Relaxed structures: La6CSb2

The outermost plane of La on both faces of a (111) film of La6CSb2 was replaced by Y, Sm or Gd. The film has 18 atoms in its cell. They relaxed, at the in-plane lattice that an earlier step gave it.

A (111) film of La6CSb2, about 12 Å thick (on the ordered crystal's own axes), relaxed in PBEsol:
18
Lattice="7.0498 0 0 -3.5249 6.1053 0 0 0 21.6356" pbc="T T F"
La -1.757 3.056 6.51
La 1.757 3.056 6.51
La 0 6.1 6.51
Sb 0 0 6.645
C 0 4.07 7.86
Sb 3.525 2.035 9.24
La 0 2.12 9.509
La -1.689 5.045 9.509
La 1.689 5.045 9.509
La 1.836 1.06 12.127
La 5.214 1.06 12.127
La 3.525 3.985 12.127
Sb 0 4.07 12.396
C 3.525 2.035 13.775
Sb 0 0 14.991
La 3.525 0.006 15.125
La 1.767 3.05 15.125
La 5.282 3.05 15.125

A (111) film of La6CSb2, about 12 Å thick (on the ordered crystal's own axes), with Y for the outermost La, relaxed in PBEsol:
18
Lattice="7.0498 0 0 -3.5249 6.1053 0 0 0 21.6133" pbc="T T F"
Y -1.717 3.079 6.594
Y 1.717 3.079 6.594
Y 0 6.052 6.594
Sb 0 0 6.708
C 0 4.07 7.805
Sb 3.525 2.035 9.161
La 0 2.136 9.52
La -1.675 5.037 9.52
La 1.675 5.037 9.52
La 1.85 1.068 12.093
La 5.2 1.068 12.093
La 3.525 3.969 12.093
Sb 0 4.07 12.452
C 3.525 2.035 13.808
Sb 0 0 14.906
Y 3.525 0.053 15.019
Y 1.808 3.026 15.019
Y 5.242 3.026 15.019

A (111) film of La6CSb2, about 12 Å thick (on the ordered crystal's own axes), with Sm for the outermost La, spin-polarized, relaxed in PBEsol:
18
Lattice="7.0498 0 0 -3.5249 6.1053 0 0 0 21.6133" pbc="T T F"
Sm 3.525 0.018 6.544
Sm 1.778 3.044 6.544
Sm 5.272 3.044 6.544
Sb 0 0 6.68
C 0 4.07 7.795
Sb 3.525 2.035 9.288
La 0 2.133 9.481
La -1.678 5.039 9.481
La 1.678 5.039 9.481
La 1.847 1.066 12.132
La 5.203 1.066 12.132
La 3.525 3.972 12.132
Sb 0 4.07 12.326
C 3.525 2.035 13.818
Sb 0 0 14.934
Sm -1.747 3.062 15.069
Sm 1.747 3.062 15.069
Sm 0 6.087 15.069

A (111) film of La6CSb2, about 12 Å thick (on the ordered crystal's own axes), with Gd for the outermost La, spin-polarized, relaxed in PBEsol:
18
Lattice="7.0498 0 0 -3.5249 6.1053 0 0 0 21.6133" pbc="T T F"
Gd -1.739 3.066 6.605
Gd 1.739 3.066 6.605
Gd 0 6.078 6.605
Sb 0 0 6.706
C 0 4.07 7.786
Sb 3.525 2.035 9.194
La 0 2.139 9.516
La -1.673 5.036 9.516
La 1.673 5.036 9.516
La 1.852 1.069 12.097
La 5.198 1.069 12.097
La 3.525 3.967 12.097
Sb 0 4.07 12.419
C 3.525 2.035 13.828
Sb 0 0 14.907
Gd 3.525 0.027 15.008
Gd 1.786 3.039 15.008
Gd 5.264 3.039 15.008
